Sc6CuAuIn4 (I4/mmm)

Sc6CuAuIn4 was built from Sc3AuIn2 (P4/mmm) by replacing 50% of the Au by Cu in an ordered pattern.

Method
Structure relaxed by r2SCAN in a DFT program. Relaxed separately: the hybrid HSE06, PBEsol and the machine-learned potential PET-OMat-S.

Computing times, on virtual CPUs of a shared Intel Xeon server
Method | k-points | One run
r2SCAN | 7×7×7 | 3.7 min on 1 CPU
PBEsol | 7×7×7 | 2.6 min on 1 CPU
r2SCAN (second run) | 7×7×7 | 2.4 min on 1 CPU
HSE12 | 7×7×7 | 2.5 min on 16 CPUs
HSE06 | 7×7×7 | 3.8 min on 16 CPUs
PET-OMat-S | n/a | under 1 s on 1 CPU
One run is the wall time to compute the 12-atom cell from scratch, at fixed geometry with those k-points, plus any analysis of its bands, orbitals and charges, which differs between methods.

HSE06 tends to make a metal's bands too wide and its moments too large, so a GGA is often nearer to measurement. The density of states is a broadened average over interpolated bands, and can be 20% or more from the value at the Fermi level itself.

Properties
Property | r2SCAN | HSE06 | PBEsol | PET-OMat-S
Formation energy (eV/atom) | −0.561 | −0.542 | −0.518 | −0.482
Volume per atom (Å³) | 21.02 | 21.16 | 20.39 | 21.35
Bulk modulus (GPa) | n/a | n/a | 83 | 72
Density of states within 0.4 eV of E_F (states/eV per atom) | 0.74 | 0.48 | 0.83 | n/a
Shear modulus (GPa) | n/a | n/a | 39 | 38
Debye temperature from elasticity (K) | n/a | n/a | 293 | 292

It has no band gap in r2SCAN, and the states at the Fermi level are mainly Sc d. It has none in HSE12 or HSE06 either.

Stability
At 0 K, r2SCAN finds it unstable, with imaginary vibration at the zone centre (down to 29i cm⁻¹), though PBEsol finds no imaginary vibration at the zone centre. Its r2SCAN energy of mixing from Sc3AuIn2 and Sc3CuIn2 in the P4/mmm structure is +3 meV/atom.

Structure
{"space_group": "I4/mmm (No. 139)", "abc_angstrom": [4.717, 4.717, 22.667], "angles": [90, 90, 90], "sites": [["Sc", "4d", 0, 0.5, 0.25], ["Sc", "8g", 0, 0.5, 0.072], ["In", "4e", 0, 0, 0.3394], ["In", "4e", 0, 0, 0.1616], ["Cu", "2b", 0, 0, 0.5], ["Au", "2a", 0, 0, 0]]}